Relaxed structures: Ca3Cu4Si2

Films of Ca3Cu4Si2 with (010) faces were cut to different thicknesses. Each has the bulk's composition, and bare surfaces. Indices refer to the conventional cell of the ordered crystal (C2/m). The in-plane lattice was held at the bulk's, and all atoms relaxed.

The (010) surface of Ca3Cu4Si2 (C2/m), 4.0 Å film, relaxed in r2SCAN:
18
Lattice="8.5719 0.0205 0 -3.9683 10.0895 0 0 0 15.0116" pbc="T T F"
Ca 5.463 1.302 6.211
Ca -0.859 8.809 6.211
Si 2.241 1.702 6.617
Cu 2.938 3.98 6.649
Cu 1.665 6.13 6.649
Si 2.362 8.408 6.617
Cu -0.029 2.37 6.761
Ca -1.984 5.045 6.834
Cu 4.632 7.74 6.761
Ca 0 0 8.178
Cu 6.616 2.695 8.251
Cu -2.013 7.415 8.251
Cu 3.649 1.085 8.363
Si 4.347 3.363 8.394
Si 0.257 6.747 8.394
Cu 0.954 9.025 8.363
Ca 1.125 3.764 8.8
Ca 3.479 6.346 8.8

The (010) surface of Ca3Cu4Si2 (C2/m), 4.0 Å film, relaxed in PBEsol:
18
Lattice="8.5253 -0.0001 0 -3.9706 9.9508 0 0 0 15.0116" pbc="T T F"
Ca 5.425 1.277 6.226
Ca -0.87 8.674 6.226
Si 2.227 1.686 6.618
Cu 2.951 3.945 6.641
Cu 1.604 6.005 6.641
Si 2.328 8.265 6.618
Cu -0.041 2.356 6.747
Cu 4.596 7.595 6.747
Ca -1.985 4.975 6.839
Ca 0 0 8.173
Cu 6.581 2.619 8.265
Cu -2.026 7.331 8.265
Cu 3.589 1.03 8.371
Si 4.313 3.29 8.394
Si 0.242 6.661 8.394
Cu 0.966 8.921 8.371
Ca 1.115 3.698 8.785
Ca 3.439 6.252 8.785

The (010) surface of Ca3Cu4Si2 (C2/m), 6.0 Å film, relaxed in r2SCAN:
27
Lattice="8.5719 0.0205 0 -3.9683 10.0895 0 0 0 17.0232" pbc="T T F"
Ca 5.495 1.3 6.395
Si 2.16 1.576 6.374
Si 2.444 8.534 6.374
Ca -0.892 8.81 6.395
Cu -0.103 2.17 6.581
Ca -1.984 5.045 6.59
Cu 4.707 7.94 6.581
Cu 3.429 3.446 6.711
Cu 1.175 6.664 6.711
Ca 0 0 8.512
Cu 3.219 1.548 8.512
Cu 7.017 2.741 8.512
Si 4.804 3.516 8.512
Ca 1.11 3.789 8.512
Ca 3.494 6.321 8.512
Si -0.2 6.594 8.512
Cu -2.413 7.369 8.512
Cu 1.385 8.562 8.512
Cu 3.429 3.446 10.312
Cu 1.175 6.664 10.312
Cu -0.103 2.17 10.442
Ca -1.984 5.045 10.433
Cu 4.707 7.94 10.442
Ca 5.495 1.3 10.628
Si 2.16 1.576 10.649
Si 2.444 8.534 10.649
Ca -0.892 8.81 10.628

The (010) surface of Ca3Cu4Si2 (C2/m), 6.0 Å film, relaxed in PBEsol:
27
Lattice="8.5253 -0.0001 0 -3.9706 9.9508 0 0 0 17.0232" pbc="T T F"
Ca 5.46 1.267 6.436
Si 2.107 1.56 6.431
Si 2.447 8.391 6.431
Ca -0.906 8.683 6.436
Cu -0.141 2.152 6.588
Ca -1.985 4.975 6.602
Cu 4.695 7.799 6.588
Cu 3.38 3.439 6.712
Cu 1.175 6.511 6.712
Ca 0 0 8.512
Cu 3.257 1.415 8.512
Cu 6.969 2.69 8.512
Si 4.755 3.433 8.512
Ca 1.091 3.74 8.512
Ca 3.463 6.211 8.512
Si -0.201 6.518 8.512
Cu -2.414 7.26 8.512
Cu 1.298 8.536 8.512
Cu 3.38 3.439 10.311
Cu 1.175 6.511 10.311
Cu -0.141 2.152 10.435
Ca -1.985 4.975 10.421
Cu 4.695 7.799 10.435
Ca 5.46 1.267 10.587
Si 2.107 1.56 10.592
Si 2.447 8.391 10.592
Ca -0.906 8.683 10.587

The (010) surface of Ca3Cu4Si2 (C2/m), 8.0 Å film, relaxed in r2SCAN:
36
Lattice="8.5719 0.0205 0 -3.9683 10.0895 0 0 0 19.0348" pbc="T T F"
Ca 5.423 1.325 6.343
Si 2.18 1.542 6.335
Si 2.424 8.568 6.335
Ca -0.819 8.785 6.343
Cu -0.073 2.2 6.569
Cu 3.38 3.48 6.618
Ca -1.984 5.045 6.622
Cu 1.224 6.63 6.618
Cu 4.677 7.91 6.569
Ca 0 0 8.402
Cu 6.956 2.784 8.423
Cu -2.353 7.326 8.423
Cu 3.086 1.603 8.539
Si 4.68 3.504 8.47
Ca 1.119 3.789 8.541
Ca 3.484 6.321 8.541
Si -0.076 6.606 8.47
Cu 1.518 8.507 8.539
Ca 5.468 1.277 10.494
Cu 3.502 3.463 10.495
Cu 1.102 6.647 10.495
Ca -0.865 8.833 10.494
Si 1.908 1.561 10.565
Cu -0.368 2.282 10.612
Ca -1.984 5.045 10.633
Cu 4.972 7.828 10.612
Si 2.696 8.549 10.565
Ca 0 0 12.413
Cu 3.208 1.585 12.417
Cu 1.396 8.525 12.417
Cu 6.661 2.865 12.466
Cu -2.058 7.245 12.466
Si 4.408 3.523 12.699
Ca 1.165 3.741 12.692
Ca 3.438 6.369 12.692
Si 0.195 6.587 12.699

The (010) surface of Ca3Cu4Si2 (C2/m), 8.0 Å film, relaxed in PBEsol:
36
Lattice="8.5253 -0.0001 0 -3.9706 9.9508 0 0 0 19.0348" pbc="T T F"
Ca 5.479 1.177 6.422
Si 2.416 1.8 6.439
Si 2.139 8.151 6.439
Ca -0.925 8.774 6.422
Cu 3.11 4.032 6.541
Cu 1.445 5.918 6.541
Cu 0.078 2.259 6.624
Ca -1.985 4.975 6.613
Cu 4.477 7.692 6.624
Si 4.526 3.346 8.26
Si 0.029 6.604 8.26
Cu 6.909 2.714 8.386
Cu -2.355 7.236 8.386
Ca 0 0 8.512
Cu 3.031 1.426 8.648
Cu 1.524 8.525 8.648
Ca 1.13 3.737 8.672
Ca 3.424 6.214 8.672
Ca 5.41 1.239 10.362
Cu 3.509 3.55 10.387
Cu 1.046 6.401 10.387
Ca -0.855 8.712 10.362
Ca -1.985 4.975 10.523
Cu -0.369 2.261 10.649
Cu 4.924 7.69 10.649
Si 2.014 1.629 10.775
Si 2.54 8.322 10.775
Ca 0 0 12.422
Cu 6.462 2.716 12.411
Cu -1.907 7.234 12.411
Cu 3.43 0.943 12.494
Cu 1.125 9.008 12.494
Si 4.124 3.175 12.595
Ca 1.061 3.799 12.612
Ca 3.494 6.152 12.612
Si 0.431 6.775 12.595
